Relaxed structures from a DFT study of interstitial Ru in BP (F-43m)

They can include metastable forms and reference structures, such as a clean host or a free molecule. Learned potentials proposed many of the starting structures, and made any amorphous part.

A periodic cell (B27P27Ru, charge +2), relaxed in r2SCAN with forces of up to 0.22 eV/Å left:
55
Lattice="-6.8043 0 6.8043 0 6.8043 6.8043 -6.8043 6.8043 0" pbc="T T T"
B -4.583 4.562 0.029
B -0.054 2.222 2.242
B -2.292 4.528 2.282
B -6.811 4.562 2.254
B -4.571 6.785 2.268
P -3.423 3.397 3.406
P -5.691 5.664 3.408
P -7.96 7.928 3.419
B -2.293 2.265 4.546
B -4.557 4.526 4.542
B -6.827 6.789 4.544
B -4.567 0.019 4.561
B -8.972 4.623 4.632
B -0.047 4.561 4.568
B -2.27 6.782 4.561
B -4.583 8.972 4.601
P -5.691 3.396 5.671
P -7.892 5.68 5.747
P -3.427 5.662 5.663
P -10.217 7.933 5.677
P -5.72 7.9 5.694
P -7.963 10.2 5.673
B -4.585 2.222 6.784
B -6.81 4.511 6.83
B -2.275 4.559 6.789
B -9.099 6.794 6.822
B -4.536 6.799 6.805
B -0.02 6.799 6.811
B -6.822 9.076 6.809
B -2.274 9.062 6.806
P -10.203 10.173 7.799
P -7.965 3.399 7.941
P -5.708 5.705 7.922
P -12.496 7.919 7.936
P -7.934 7.912 7.92
P -3.43 7.949 7.931
P -5.696 10.203 7.941
P -7.958 12.476 7.931
P -10.225 5.666 7.95
B -4.796 4.369 8.829
B -2.276 6.824 9.043
B -9.043 8.981 9.048
B -6.824 6.803 9.104
B -4.556 9.078 9.079
Ru -10.308 10.398 10.139
P -7.964 5.666 10.206
P -10.216 7.84 10.202
P -5.684 7.944 10.206
P -12.644 10.167 10.248
P -7.867 10.213 10.189
P -10.064 12.642 10.351
B -6.82 9.055 11.361
P -7.956 7.927 12.475
P -12.496 12.48 12.477
P -10.272 10.21 12.573

A periodic cell (B27P27Ru, charge +4), relaxed in r2SCAN with forces of up to 0.14 eV/Å left:
55
Lattice="-6.8043 0 6.8043 0 6.8043 6.8043 -6.8043 6.8043 0" pbc="T T T"
B -0.018 0.02 0.017
B -2.269 2.272 0.015
B -4.573 4.574 0.018
B -2.261 0.041 2.25
B -4.552 2.293 2.288
B -0.041 2.257 2.251
B -6.801 4.589 2.253
B -2.289 4.553 2.287
B -4.579 6.807 2.252
P -3.42 3.422 3.437
P -5.687 5.691 3.444
P -7.958 7.958 3.444
B -6.822 6.825 4.547
B -4.575 0.041 4.586
B -6.805 2.27 4.587
B -2.292 2.294 4.561
B -4.549 4.551 4.56
B -0.037 4.575 4.585
B -8.963 4.688 4.589
B -2.266 6.806 4.586
B -4.682 8.964 4.592
P -5.685 3.428 5.703
P -3.427 5.687 5.703
P -10.219 7.962 5.702
P -7.96 10.221 5.703
P -7.91 5.728 5.79
P -5.736 7.918 5.791
B -4.582 2.259 6.807
B -6.805 4.539 6.846
B -2.258 4.587 6.807
B -9.107 6.838 6.842
B -4.539 6.811 6.843
B -6.84 9.11 6.845
P -10.224 10.227 7.81
P -7.965 3.427 7.968
P -10.221 5.681 7.969
P -5.712 5.717 7.972
P -12.502 7.948 7.951
P -7.935 7.933 7.971
P -3.425 7.97 7.968
P -5.682 10.223 7.97
P -7.947 12.505 7.951
B -4.596 4.584 8.98
B -9.041 9.074 8.992
B -6.824 6.826 9.135
P -7.964 5.682 10.244
P -5.682 7.968 10.244
Ru -10.232 10.236 10.213
P -10.292 7.823 10.289
P -12.634 10.159 10.282
P -7.821 10.281 10.273
P -10.151 12.639 10.294
P -7.95 7.951 12.501
P -12.499 12.502 12.501
P -10.229 10.226 12.61

A periodic cell (B27P27Ru, net moment 2 μB), relaxed in r2SCAN:
55
Lattice="-6.8043 0 6.8043 0 6.8043 6.8043 -6.8043 6.8043 0" pbc="T T T"
B -2.255 2.255 0.02
B -4.548 4.547 0.02
B -6.804 6.802 0.009
B -2.256 0.014 2.26
B -4.534 2.268 2.276
B -0.013 2.254 2.262
B -6.79 4.547 2.26
B -2.269 4.532 2.276
B -4.55 6.787 2.261
P -3.402 3.401 3.403
P -5.673 5.671 3.403
P -7.935 7.934 3.403
B -4.536 4.534 4.543
B -6.805 6.802 4.543
B -9.073 9.071 4.542
B -4.549 0.014 4.556
B -6.791 2.254 4.555
B -0.015 4.548 4.556
B -8.996 4.617 4.637
B -2.253 6.787 4.556
B -4.612 8.99 4.643
P -5.671 3.4 5.671
P -7.912 5.693 5.691
P -3.403 5.669 5.669
P -10.205 7.936 5.67
P -5.698 7.911 5.69
P -7.937 10.203 5.67
B -4.548 2.254 6.795
B -6.804 4.534 6.809
B -2.256 4.547 6.794
B -9.071 6.801 6.808
B -4.538 6.803 6.807
B -6.803 9.07 6.809
P -10.205 10.204 7.837
P -7.935 3.403 7.934
P -10.203 5.67 7.934
P -5.693 5.69 7.909
P -12.474 7.938 7.935
P -7.915 7.914 7.909
P -3.405 7.935 7.932
P -5.672 10.202 7.933
P -7.94 12.472 7.936
B -4.622 4.627 9.007
B -8.988 8.978 9.005
B -6.804 6.803 9.076
P -7.937 5.669 10.204
P -10.203 7.834 10.201
P -5.671 7.936 10.204
P -12.573 10.209 10.202
Ru -10.209 10.203 10.195
P -7.842 10.203 10.201
P -10.207 12.573 10.203
P -7.938 7.936 12.474
P -12.474 12.473 12.473
P -10.208 10.204 12.574

A periodic cell (B27P27Ru, charge -2), relaxed in r2SCAN with forces of up to 0.18 eV/Å left:
55
Lattice="-6.8043 0 6.8043 0 6.8043 6.8043 -6.8043 6.8043 0" pbc="T T T"
B -2.265 2.266 0.013
B -4.534 4.531 0.012
B -6.802 6.799 0.009
B -2.266 0.011 2.269
B -4.536 2.264 2.273
B -0.006 2.266 2.271
B -6.797 4.532 2.273
B -2.266 4.535 2.273
B -4.537 6.79 2.272
P -3.401 3.399 3.4
P -5.677 5.673 3.407
P -7.931 7.931 3.405
B -4.54 0.009 4.548
B -6.794 2.261 4.549
B -4.537 4.535 4.545
B -2.26 6.789 4.549
B -9.07 9.068 4.545
B -6.812 11.34 4.549
B -6.805 6.804 4.553
B -8.985 4.616 4.665
B -4.598 8.969 4.665
P -5.674 3.404 5.676
P -7.925 5.684 5.675
P -3.406 5.672 5.674
P -10.203 7.933 5.675
P -5.687 7.924 5.675
P -7.935 10.2 5.676
B -4.538 2.264 6.802
B -2.266 4.536 6.802
B -6.809 4.553 6.805
B -9.054 6.8 6.807
B -4.557 6.807 6.804
B -6.803 9.054 6.809
P -7.931 3.406 7.925
P -10.199 5.672 7.925
P -5.693 5.689 7.902
P -12.469 7.939 7.94
P -7.923 7.923 7.91
P -3.408 7.931 7.923
P -10.209 10.207 7.87
P -5.676 10.197 7.926
P -7.943 12.468 7.94
B -4.639 4.651 9.006
B -8.981 8.963 9.022
B -6.806 6.804 9.054
P -7.932 5.671 10.203
P -10.196 7.862 10.201
P -5.675 7.932 10.203
P -12.546 10.222 10.189
Ru -10.22 10.222 10.205
P -7.871 10.191 10.2
P -10.22 12.552 10.19
P -7.941 7.94 12.47
P -10.202 10.201 12.546
P -12.467 12.464 12.468

A periodic cell (B27P27Ru, charge -1, net moment 1 μB), relaxed in r2SCAN with forces of up to 0.13 eV/Å left:
55
Lattice="-6.8043 0 6.8043 0 6.8043 6.8043 -6.8043 6.8043 0" pbc="T T T"
B -2.264 2.264 0.019
B -4.54 4.537 0.019
B -6.804 6.803 0.009
B -2.264 0.01 2.264
B -4.538 2.265 2.274
B -0.007 2.259 2.265
B -6.797 4.541 2.265
B -2.266 4.536 2.274
B -4.54 6.79 2.265
P -3.402 3.4 3.398
P -5.675 5.673 3.401
P -7.934 7.932 3.401
B -4.537 4.534 4.54
B -6.805 6.803 4.547
B -9.071 9.071 4.541
B -4.546 0.012 4.551
B -6.797 2.257 4.554
B -2.258 6.789 4.551
B -6.811 11.349 4.553
B -9.002 4.617 4.668
B -4.607 8.989 4.672
P -5.672 3.402 5.67
P -7.916 5.689 5.684
P -3.404 5.668 5.669
P -10.205 7.937 5.669
P -5.693 7.915 5.684
P -7.936 10.203 5.67
B -4.542 2.261 6.793
B -6.804 4.543 6.806
B -2.263 4.539 6.793
B -9.067 6.801 6.805
B -4.542 6.804 6.805
B -6.804 9.062 6.805
P -7.933 3.406 7.93
P -10.201 5.671 7.929
P -5.688 5.687 7.908
P -12.468 7.94 7.936
P -7.919 7.917 7.907
P -3.408 7.934 7.929
P -10.206 10.205 7.851
P -5.676 10.199 7.929
P -7.944 12.469 7.935
B -4.618 4.635 9.007
B -8.99 8.97 9.005
B -6.804 6.802 9.059
P -7.932 5.671 10.203
P -10.198 7.849 10.202
P -5.676 7.933 10.203
P -12.558 10.208 10.207
Ru -10.207 10.202 10.201
P -7.855 10.202 10.208
P -10.214 12.56 10.202
P -7.944 7.939 12.474
P -12.468 12.47 12.475
P -10.206 10.204 12.56

A periodic cell (B27P27Ru, charge +1, net moment 1 μB), relaxed in r2SCAN with forces of up to 0.22 eV/Å left:
55
Lattice="-6.8043 0 6.8043 0 6.8043 6.8043 -6.8043 6.8043 0" pbc="T T T"
B -4.575 4.554 0.03
B -0.058 2.225 2.247
B -2.291 4.533 2.282
B -6.81 4.554 2.262
B -4.567 6.796 2.268
P -3.422 3.397 3.404
P -5.687 5.67 3.405
P -7.961 7.922 3.416
B -2.292 2.262 4.544
B -4.555 4.53 4.541
B -6.819 6.796 4.548
B -0.049 4.556 4.56
B -2.274 6.796 4.558
B -4.581 8.988 4.626
B -8.971 4.601 4.662
P -5.688 3.395 5.668
P -7.891 5.681 5.737
P -3.425 5.67 5.662
P -10.219 7.923 5.669
P -5.708 7.91 5.693
P -7.963 10.202 5.67
B -4.575 2.22 6.77
B -6.809 4.517 6.828
B -2.281 4.551 6.783
B -9.088 6.796 6.82
B -4.543 6.8 6.807
B -0.024 6.796 6.811
B -6.822 9.077 6.81
B -2.281 9.063 6.82
P -10.221 10.177 7.794
P -7.964 3.401 7.941
P -10.224 5.671 7.947
P -5.71 5.706 7.922
P -12.497 7.924 7.931
P -7.94 7.922 7.923
P -3.429 7.939 7.938
P -5.693 10.204 7.942
P -7.961 12.466 7.934
B -4.809 4.353 8.807
B -6.827 6.807 9.092
B -2.28 6.811 9.054
B -9.034 9.005 9.05
B -4.556 9.073 9.082
Ru -10.328 10.382 10.135
P -7.966 5.674 10.206
P -10.219 7.86 10.203
P -5.683 7.936 10.208
P -12.645 10.173 10.231
P -7.873 10.213 10.195
P -10.063 12.615 10.363
B -4.564 6.808 11.361
B -6.814 9.058 11.358
P -7.958 7.937 12.477
P -12.496 12.47 12.478
P -10.247 10.219 12.573

A periodic cell (B27P27Ru, charge +3, net moment 1 μB), relaxed in r2SCAN with forces of up to 0.11 eV/Å left:
55
Lattice="-6.8043 0 6.8043 0 6.8043 6.8043 -6.8043 6.8043 0" pbc="T T T"
B -0.059 2.212 2.237
B -6.807 4.565 2.242
B -4.575 6.785 2.25
B -2.292 4.528 2.274
P -3.424 3.397 3.408
P -5.688 5.667 3.414
P -7.967 7.924 3.421
B -2.295 2.268 4.541
B -4.555 4.527 4.538
B -6.824 6.795 4.534
B -4.571 0.015 4.559
B -8.961 4.644 4.61
B -0.048 4.558 4.563
B -2.267 6.784 4.56
B -4.618 8.962 4.579
P -5.689 3.401 5.674
P -3.429 5.666 5.667
P -10.217 7.932 5.677
P -5.727 7.91 5.719
P -7.967 10.2 5.675
P -7.889 5.695 5.762
B -4.588 2.221 6.782
B -6.807 4.513 6.83
B -2.275 4.561 6.788
B -9.101 6.802 6.821
B -4.539 6.799 6.805
B -0.022 6.796 6.803
B -6.832 9.084 6.812
B -2.274 9.054 6.803
B -4.58 11.362 6.817
P -10.215 10.18 7.791
P -7.966 3.399 7.944
P -10.223 5.663 7.949
P -5.705 5.706 7.933
P -12.503 7.916 7.931
P -7.934 7.915 7.932
P -3.431 7.946 7.938
P -5.691 10.202 7.944
P -7.956 12.477 7.929
B -4.757 4.398 8.87
B -2.278 6.813 9.038
B -9.047 9.009 9.015
B -6.824 6.804 9.106
B -4.555 9.076 9.073
P -7.966 5.664 10.209
P -10.237 7.827 10.221
P -5.683 7.944 10.211
P -12.652 10.168 10.23
P -7.849 10.234 10.214
Ru -10.28 10.315 10.169
P -10.082 12.627 10.338
B -6.815 9.053 11.363
P -7.953 7.927 12.477
P -12.499 12.477 12.475
P -10.244 10.216 12.583

A periodic cell (B27P27Ru, charge +2), relaxed in r2SCAN with forces of up to 0.10 eV/Å left:
55
Lattice="-6.8043 0 6.8043 0 6.8043 6.8043 -6.8043 6.8043 0" pbc="T T T"
B -2.243 2.239 0.021
B -4.559 4.558 0.019
B -6.804 6.802 0.011
B -0.017 2.241 2.249
B -6.787 4.56 2.249
B -4.559 6.784 2.247
B -2.246 0.014 2.25
B -4.533 2.269 2.278
B -2.271 4.531 2.278
P -3.402 3.4 3.402
P -5.669 5.67 3.408
P -7.94 7.936 3.408
B -2.271 2.269 4.542
B -4.533 4.532 4.541
B -6.803 6.805 4.534
B -4.56 0.017 4.563
B -6.787 2.241 4.561
B -8.988 4.616 4.613
B -0.017 4.559 4.563
B -2.243 6.783 4.56
B -4.613 8.982 4.61
P -5.669 3.403 5.668
P -7.899 5.703 5.704
P -3.406 5.669 5.667
P -10.203 7.938 5.668
P -5.71 7.908 5.706
P -7.94 10.203 5.67
B -4.56 2.242 6.792
B -6.806 4.519 6.807
B -2.246 4.561 6.793
B -9.085 6.801 6.807
B -4.523 6.805 6.806
B -6.805 9.087 6.81
P -10.203 10.201 7.815
P -7.938 3.403 7.94
P -10.202 5.667 7.939
P -5.694 5.693 7.908
P -12.479 7.931 7.931
P -7.912 7.91 7.912
P -3.406 7.936 7.941
P -5.67 10.202 7.941
P -7.935 12.478 7.932
B -4.615 4.613 8.995
B -9.002 8.997 8.979
B -6.803 6.801 9.092
P -7.938 5.666 10.202
P -10.215 7.816 10.216
P -5.669 7.938 10.202
P -12.593 10.205 10.209
Ru -10.206 10.2 10.195
P -7.821 10.211 10.216
P -10.204 12.591 10.214
P -7.93 7.926 12.48
P -12.482 12.481 12.481
P -10.2 10.207 12.598

A periodic cell (B27P27Ru, charge +1, net moment 1 μB), relaxed in r2SCAN:
55
Lattice="-6.8043 0 6.8043 0 6.8043 6.8043 -6.8043 6.8043 0" pbc="T T T"
B -2.251 2.251 0.027
B -4.552 4.549 0.027
B -6.804 6.803 0.007
B -2.249 0.013 2.252
B -0.009 2.246 2.253
B -4.537 2.268 2.278
B -2.267 4.534 2.279
B -6.795 4.555 2.253
B -4.555 6.787 2.253
P -3.402 3.4 3.4
P -5.674 5.671 3.404
P -7.935 7.934 3.404
B -2.268 2.268 4.537
B -4.535 4.532 4.537
B -6.805 6.802 4.54
B -4.555 0.013 4.554
B -6.796 2.248 4.556
B -0.008 4.553 4.556
B -2.249 6.787 4.555
B -9.003 4.615 4.651
B -4.605 8.991 4.653
P -5.673 3.402 5.663
P -7.903 5.7 5.704
P -3.405 5.668 5.663
P -10.204 7.936 5.663
P -5.706 7.905 5.703
P -7.935 10.203 5.663
B -4.554 2.248 6.78
B -6.802 4.526 6.809
B -2.25 4.552 6.781
B -9.083 6.803 6.808
B -4.526 6.803 6.807
B -6.807 9.079 6.808
P -10.207 10.204 7.812
P -7.933 3.404 7.941
P -10.202 5.67 7.94
P -5.691 5.689 7.915
P -12.472 7.935 7.929
P -7.916 7.916 7.915
P -3.406 7.935 7.94
P -5.675 10.201 7.94
P -7.94 12.474 7.928
B -4.595 4.609 8.981
B -9.015 8.995 8.98
B -6.804 6.802 9.079
P -7.934 5.669 10.204
P -10.215 7.829 10.215
P -5.674 7.936 10.203
P -12.575 10.193 10.219
Ru -10.206 10.204 10.198
P -7.837 10.218 10.22
P -10.197 12.58 10.215
P -7.94 7.934 12.479
P -12.473 12.475 12.48
P -10.207 10.204 12.591

A periodic cell (B27P27Ru, charge -2), relaxed in r2SCAN with forces of up to 0.20 eV/Å left:
55
Lattice="-6.8043 0 6.8043 0 6.8043 6.8043 -6.8043 6.8043 0" pbc="T T T"
B -8.968 6.75 2.253
P -3.413 3.487 3.348
Ru -3.589 1.114 3.378
P -5.673 5.67 3.375
P -7.872 7.941 3.384
B -9.037 4.512 4.536
B -4.533 4.548 4.525
B -6.784 6.804 4.532
B -8.989 9.113 4.597
B -11.223 6.581 4.757
P -5.655 3.392 5.644
P -7.947 10.223 5.644
P -7.927 5.676 5.653
P -3.404 5.68 5.653
P -10.179 7.908 5.729
P -5.672 7.956 5.654
B -9.07 2.287 6.786
B -6.781 4.542 6.8
B -2.266 4.544 6.79
B -9.047 6.807 6.815
B -4.537 6.821 6.784
B -0.013 6.801 6.793
B -11.33 9.061 6.793
B -6.819 9.098 6.779
P -7.938 3.414 7.921
P -10.215 5.675 7.899
P -5.654 5.689 7.931
P -12.479 7.938 7.908
P -7.928 7.949 7.908
P -3.413 7.972 7.853
P -10.203 10.212 7.911
P -5.702 10.257 7.862
P -7.943 12.48 7.904
B -6.822 6.816 9.048
B -4.612 9.258 8.954
B -6.816 11.352 9.036
B -6.79 2.281 9.057
B -9.067 4.567 9.053
B -11.34 6.808 9.058
B -9.067 9.077 9.061
B -11.33 11.342 9.073
P -5.801 8.044 10.101
P -7.933 5.685 10.182
P -10.208 7.946 10.185
P -12.478 10.226 10.192
P -7.93 10.211 10.191
P -10.177 12.397 10.219
B -6.822 4.546 11.33
B -9.071 6.816 11.332
B -11.337 9.086 11.331
B -6.817 9.083 11.339
P -7.939 7.952 12.462
P -10.209 10.223 12.459
P -12.51 12.477 12.455
B -11.373 11.365 13.576

A periodic cell (B64P64Ru, charge +2), relaxed in r2SCAN with forces of up to 0.13 eV/Å left:
129
Lattice="-9.0723 0 9.0723 0 9.0723 9.0723 -9.0723 9.0723 0" pbc="T T T"
B -0.006 0.01 0.007
B -4.504 4.518 0.03
B -6.83 6.835 0.035
B -2.261 0.011 2.26
B -4.529 2.272 2.265
B -6.802 4.538 2.271
B -2.263 4.53 2.276
B -9.073 6.811 2.264
B -4.534 6.802 2.275
B -6.809 9.074 2.274
B -9.073 11.336 2.268
P -3.403 3.403 3.406
P -5.669 5.67 3.405
P -7.936 7.934 3.403
P -10.204 10.207 3.404
B -4.505 0.039 4.498
B -6.802 2.274 4.537
B -2.266 2.269 4.532
B -9.068 4.538 4.536
B -4.536 4.537 4.537
B -0.019 4.505 4.521
B -11.302 6.837 4.505
B -6.803 6.804 4.536
B -2.27 6.8 4.542
B -9.065 9.075 4.53
B -4.535 9.069 4.541
B -6.816 11.326 4.525
P -5.668 3.405 5.672
P -7.934 5.67 5.67
P -3.405 5.668 5.674
P -10.189 7.946 5.67
P -5.669 7.935 5.67
P -12.464 10.218 5.673
P -7.941 10.197 5.675
P -10.216 12.462 5.676
B -6.841 0.039 6.834
B -9.073 2.272 6.81
B -4.537 2.271 6.804
B -11.31 4.518 6.832
B -6.803 4.537 6.804
B -2.27 4.536 6.803
B -9.065 6.802 6.804
B -4.536 6.805 6.805
B -0.024 6.829 6.833
B -13.547 6.977 6.845
B -11.333 9.074 6.794
B -6.798 9.07 6.804
B -2.265 9.072 6.812
B -9.096 11.312 6.801
B -4.5 11.311 6.839
B -6.877 13.514 6.918
P -7.934 3.404 7.938
P -10.188 5.67 7.948
P -5.667 5.669 7.936
P -7.934 7.937 7.938
P -3.402 7.938 7.937
P -14.74 10.219 7.949
P -10.215 10.192 7.941
P -5.669 10.195 7.948
P -12.475 12.475 7.939
P -10.218 14.739 7.947
P -12.428 7.952 7.986
P -7.999 12.417 7.966
B -11.331 2.27 9.079
B -6.809 2.269 9.074
B -9.066 4.531 9.076
B -4.538 4.536 9.071
B -11.317 6.787 9.094
B -6.798 6.803 9.071
B -2.268 6.81 9.073
B -13.618 9.076 9.08
B -9.071 9.066 9.071
B -4.528 9.073 9.074
B -11.344 11.335 9.068
B -6.799 11.331 9.079
B -9.086 13.61 9.082
P -10.201 3.404 10.211
P -12.462 5.67 10.224
P -7.938 5.671 10.201
P -14.74 7.946 10.223
P -10.199 7.937 10.212
P -5.668 7.947 10.196
P -17.008 10.207 10.21
P -12.471 10.195 10.199
P -7.941 10.206 10.201
P -3.399 10.212 10.204
P -14.737 12.462 10.197
P -10.207 12.464 10.205
P -5.673 12.467 10.216
P -12.466 14.739 10.196
P -7.95 14.737 10.219
P -10.207 17.013 10.205
B -6.822 4.505 11.32
B -9.077 6.795 11.335
B -4.508 6.829 11.318
B -11.341 9.065 11.341
B -6.795 9.089 11.325
B -13.612 11.314 11.319
B -9.07 11.338 11.341
B -11.328 13.609 11.325
P -7.97 7.987 12.437
P -12.442 12.418 12.417
P -14.742 14.751 12.365
P -10.21 5.671 12.475
P -12.473 7.937 12.479
P -14.738 10.197 12.472
P -10.208 10.204 12.469
P -5.671 10.224 12.461
P -17.013 12.464 12.472
P -7.938 12.473 12.473
P -10.191 14.737 12.459
P -12.458 17.023 12.462
B -6.909 6.843 13.505
B -13.498 13.519 13.528
B -9.085 9.086 13.616
B -11.329 11.328 13.613
P -10.216 7.946 14.743
P -12.462 10.194 14.743
P -7.95 10.223 14.74
P -10.195 12.467 14.739
P -12.329 14.686 14.673
P -17.121 14.761 14.737
P -14.719 12.366 14.766
Ru -14.695 14.79 14.792
P -14.732 17.171 14.752
P -10.206 10.21 17.012
P -12.461 12.469 17.022
P -17.021 17.022 17.025
P -14.815 14.676 17.156

A periodic cell (B64P64Ru, net moment 2 μB), relaxed in r2SCAN with forces of up to 0.11 eV/Å left:
129
Lattice="-9.0723 0 9.0723 0 9.0723 9.0723 -9.0723 9.0723 0" pbc="T T T"
B -0.002 0.003 0.003
B -2.266 2.265 0.003
B -4.519 4.519 0.023
B -6.821 6.82 0.023
B -2.263 0.004 2.263
B -4.539 2.271 2.269
B -0.004 2.264 2.264
B -6.803 4.537 2.271
B -2.271 4.538 2.269
B -9.07 6.803 2.269
B -4.537 6.803 2.27
B -6.802 9.07 2.269
P -3.404 3.403 3.403
P -5.67 5.67 3.405
P -7.937 7.938 3.403
P -10.206 10.206 3.407
B -4.518 0.023 4.518
B -6.802 2.271 4.536
B -2.27 2.27 4.538
B -9.07 4.538 4.537
B -4.536 4.537 4.538
B -0.023 4.52 4.517
B -11.318 6.82 4.519
B -6.804 6.805 4.538
B -2.27 6.803 4.536
B -9.071 9.071 4.538
B -4.537 9.07 4.536
B -6.82 11.318 4.519
P -5.671 3.404 5.672
P -7.938 5.671 5.672
P -3.403 5.671 5.672
P -10.201 7.946 5.67
P -5.671 7.938 5.672
P -12.467 10.212 5.67
P -7.946 10.201 5.67
P -10.211 12.467 5.67
B -6.823 0.025 6.821
B -9.072 2.269 6.802
B -4.536 2.27 6.803
B -11.316 4.518 6.822
B -6.804 4.538 6.805
B -2.269 4.536 6.803
B -9.072 6.805 6.804
B -4.537 6.804 6.805
B -0.024 6.822 6.82
B -11.331 9.083 6.806
B -6.806 9.072 6.804
B -2.269 9.072 6.802
B -9.082 11.332 6.806
B -4.519 11.316 6.82
B -13.521 6.89 6.895
B -6.887 13.522 6.895
P -7.938 3.402 7.938
P -10.201 5.672 7.946
P -5.671 5.67 7.939
P -7.939 7.939 7.939
P -3.403 7.938 7.937
P -14.742 10.212 7.944
P -10.206 10.207 7.936
P -5.672 10.2 7.945
P -12.474 12.474 7.938
P -10.213 14.742 7.944
P -12.442 7.972 7.971
P -7.97 12.442 7.971
B -6.803 2.269 9.07
B -9.073 4.537 9.07
B -4.537 4.536 9.071
B -11.33 6.809 9.083
B -6.805 6.805 9.072
B -2.269 6.803 9.07
B -13.606 9.084 9.082
B -9.073 9.074 9.071
B -4.538 9.072 9.07
B -11.34 11.341 9.071
B -6.807 11.33 9.083
B -9.083 13.607 9.082
P -10.208 3.405 10.206
P -12.467 5.672 10.211
P -7.947 5.67 10.199
P -14.74 7.945 10.211
P -10.205 7.939 10.206
P -5.67 7.945 10.2
P -17.005 10.205 10.206
P -12.473 10.207 10.206
P -7.939 10.205 10.206
P -3.407 10.206 10.207
P -14.743 12.467 10.2
P -10.208 12.475 10.206
P -5.672 12.468 10.212
P -12.467 14.743 10.199
P -7.945 14.74 10.213
P -10.205 17.005 10.206
B -6.824 4.519 11.316
B -9.083 6.807 11.329
B -4.519 6.821 11.318
B -11.341 9.072 11.339
B -6.806 9.084 11.329
B -13.607 11.331 11.329
B -9.072 11.342 11.339
B -11.331 13.608 11.329
P -7.974 7.975 12.437
P -12.439 12.438 12.439
P -14.744 14.742 12.363
P -10.213 5.671 12.466
P -12.474 7.938 12.474
P -14.741 10.2 12.467
P -10.206 10.206 12.47
P -5.671 10.212 12.467
P -17.015 12.468 12.47
P -7.939 12.474 12.475
P -10.2 14.742 12.467
P -12.468 17.015 12.468
B -6.898 6.897 13.518
B -13.518 13.515 13.521
B -9.084 9.085 13.606
B -11.328 11.328 13.605
P -10.213 7.945 14.74
P -12.467 10.199 14.74
P -7.946 10.214 14.74
P -14.739 12.366 14.74
P -10.2 12.467 14.74
P -17.121 14.747 14.739
Ru -14.744 14.746 14.736
P -12.365 14.739 14.743
P -14.746 17.122 14.741
P -10.206 10.206 17.007
P -12.471 12.469 17.013
P -17.014 17.013 17.015
P -14.742 14.742 17.118

A periodic cell (B64P64Ru, charge -1, net moment 1 μB), relaxed in r2SCAN:
129
Lattice="-9.0723 0 9.0723 0 9.0723 9.0723 -9.0723 9.0723 0" pbc="T T T"
B -2.27 2.27 -0.001
B -4.526 4.527 0.02
B -6.814 6.814 0.019
B -4.539 2.269 2.269
B -6.804 4.536 2.269
B -4.536 6.806 2.269
P -3.401 3.401 3.402
P -5.67 5.67 3.402
P -7.94 7.938 3.402
P -10.207 10.206 3.402
B -4.526 0.018 4.526
B -6.805 2.269 4.536
B -9.073 4.535 4.536
B -4.536 4.537 4.536
B -0.017 4.527 4.525
B -11.324 6.814 4.526
B -6.805 6.806 4.536
B -9.073 9.072 4.54
B -11.34 11.341 4.54
B -6.814 11.322 4.526
P -5.671 3.402 5.669
P -7.939 5.67 5.669
P -3.401 5.671 5.67
P -10.204 7.943 5.672
P -5.669 7.938 5.67
P -12.468 10.209 5.672
P -7.945 10.202 5.671
P -10.209 12.468 5.671
B -6.817 0.019 6.815
B -9.072 2.269 6.802
B -4.537 2.269 6.804
B -11.322 4.524 6.818
B -6.805 4.537 6.804
B -2.268 4.537 6.805
B -9.072 6.805 6.805
B -4.535 6.806 6.804
B -0.017 6.817 6.816
B -11.331 9.083 6.81
B -6.804 9.073 6.805
B -9.083 11.331 6.809
B -4.524 11.32 6.817
B -13.523 6.889 6.915
B -6.887 13.524 6.909
P -7.939 3.402 7.939
P -10.203 5.671 7.945
P -5.67 5.67 7.937
P -7.939 7.939 7.938
P -3.401 7.938 7.939
P -14.741 10.209 7.945
P -10.206 10.205 7.938
P -5.671 10.201 7.946
P -12.474 12.474 7.938
P -10.209 14.741 7.944
P -12.446 7.968 7.966
P -7.967 12.446 7.965
B -6.801 2.269 9.071
B -9.072 4.541 9.073
B -4.536 4.537 9.071
B -11.331 6.811 9.082
B -6.805 6.805 9.071
B -18.142 9.07 9.071
B -13.602 9.083 9.081
B -9.073 9.074 9.072
B -4.54 9.071 9.073
B -11.34 11.341 9.073
B -6.811 11.332 9.082
B -9.081 13.604 9.081
B -11.34 15.873 9.072
P -10.206 3.401 10.207
P -12.467 5.672 10.21
P -7.946 5.672 10.202
P -14.74 7.945 10.21
P -10.207 7.938 10.204
P -5.673 7.945 10.203
P -17.009 10.206 10.206
P -12.474 10.205 10.204
P -7.939 10.207 10.204
P -3.403 10.205 10.207
P -14.741 12.467 10.202
P -10.205 12.473 10.204
P -5.671 12.467 10.21
P -12.467 14.74 10.202
P -7.945 14.74 10.21
P -10.207 17.01 10.206
B -11.341 4.539 11.341
B -6.815 4.527 11.319
B -9.085 6.812 11.328
B -4.527 6.814 11.32
B -15.874 9.072 11.341
B -11.339 9.074 11.339
B -6.812 9.085 11.328
B -18.141 11.343 11.344
B -13.602 11.33 11.329
B -9.073 11.34 11.339
B -11.329 13.603 11.329
B -9.073 15.874 11.341
B -11.344 18.141 11.344
P -7.972 7.971 12.441
P -12.443 12.443 12.443
P -14.745 14.743 12.379
P -10.209 5.672 12.467
P -12.473 7.939 12.473
P -14.741 10.202 12.467
P -10.206 10.206 12.473
P -5.673 10.209 12.467
P -17.006 12.478 12.476
P -7.939 12.474 12.474
P -10.203 14.74 12.468
P -12.48 17.006 12.477
B -6.905 6.909 13.511
B -13.513 13.506 13.523
B -11.34 6.806 13.608
B -13.607 9.073 13.608
B -9.083 9.083 13.601
B -11.329 11.33 13.601
P -10.209 7.945 14.741
P -12.466 10.202 14.742
P -7.946 10.209 14.741
P -14.739 12.38 14.743
P -10.203 12.466 14.742
P -17.103 14.747 14.741
Ru -14.744 14.747 14.725
P -12.382 14.74 14.747
P -14.748 17.103 14.74
B -11.34 9.072 15.874
P -10.206 10.206 17.011
P -12.477 12.475 17.01
P -17.007 17.007 17.01
P -14.74 14.742 17.1
